Relaxed structures: GaAlP2

Biaxial strain was applied to GaAlP2 in the (001) plane. Positive strain is tensile. The atoms and the rest of the lattice relaxed, so that the only stress is the imposed one.

GaAlP2 (P-4m2), +2% biaxial strain in the (001) plane, relaxed in PBE (VASP):
{"group": "P-4m2", "cell": {"a": 3.973, "c": 5.4}, "sites": [["Al", "1c", 0.5, 0.5, 0.5], ["Ga", "1a", 0, 0, 0], ["P", "2g", 0, 0.5, 0.2519]]}

GaAlP2 (P-4m2), +2% biaxial strain in the (001) plane, other dimensions held, relaxed in PBE (VASP):
{"group": "P-4m2", "cell": {"a": 3.973, "c": 5.5}, "sites": [["Al", "1c", 0.5, 0.5, 0.5], ["Ga", "1a", 0, 0, 0], ["P", "2g", 0, 0.5, 0.2518]]}
